Computed properties of YAuTi2O6 (Pmn21)

YAuTi2O6 was modelled from YCuTi2O6 (Pmn21; itself made from CaTiO3 by substitution) by replacing Cu by Au.

r2SCAN: meta-GGA DFT (VASP), gave the structure
HSE06: hybrid DFT (VASP), at the r2SCAN geometry
PBEsol: plane-wave DFT (VASP), relaxed for itself

Computing times, on virtual CPUs of a shared server
Method | k-points | One run
r2SCAN (VASP) | 3×4×4 | not given
r2SCAN (GPAW) | 3×4×4 | 28 min on 8 CPUs
PBEsol (VASP) | 3×4×4 | not given
rSCAN (Quantum ESPRESSO) | 3×4×4 | not given
HSE06 (VASP) | 2×2×2 | not given
One run is the wall time to compute the 20-atom cell from scratch, at fixed geometry with those k-points, plus any analysis of its bands, orbitals and charges, which differs between methods.

The HSE06 k-mesh misses a band edge, which was reached by a step of 0.11 eV along the r2SCAN bands. In r2SCAN, the conduction edge lies off the points of symmetry and was only roughly located, which at times puts the electron mass 10% or more off.

The crystal is orthorhombic (Pmn21). Its primitive cell in fractional coordinates:
a, b, c = 7.355, 5.985, 5.421 Å; α, β, γ = 90°, 90°, 90°
O 0 0.255 0.089
O 0.5 0.3255 0.8686
O 0 0.6745 0.3686
O 0.5 0.745 0.589
O 0.8157 0.5927 0.8057
O 0.2799 0.9188 0.2599
O 0.7201 0.9188 0.2599
O 0.1843 0.5927 0.8057
O 0.7799 0.0812 0.7599
O 0.3157 0.4073 0.3057
O 0.6843 0.4073 0.3057
O 0.2201 0.0812 0.7599
Ti 0.2471 0.332 0.9626
Ti 0.7529 0.332 0.9626
Ti 0.2529 0.668 0.4626
Ti 0.7471 0.668 0.4626
Au 0 0.1846 0.4832
Au 0.5 0.8154 0.9832
Y 0.5 0.1226 0.5028
Y 0 0.8774 0.0028

Property | r2SCAN | HSE06 | PBEsol
Band gap (eV) | 1.49 | 2.61 | 1.17
Formation energy (eV/atom) | −2.863 | n/a | −2.671
Volume per atom (Å³) | 11.93 | n/a | 11.71
Harmonic-mean electron mass (m_e) | 2.114 | n/a | 2.107

In r2SCAN the valence edge is mainly Au d and O p; the conduction edge is mainly Ti d.

At 0 K, the machine-learned potential SevenNet-0 finds it unstable, with imaginary vibration at the zone centre (down to 126i cm⁻¹).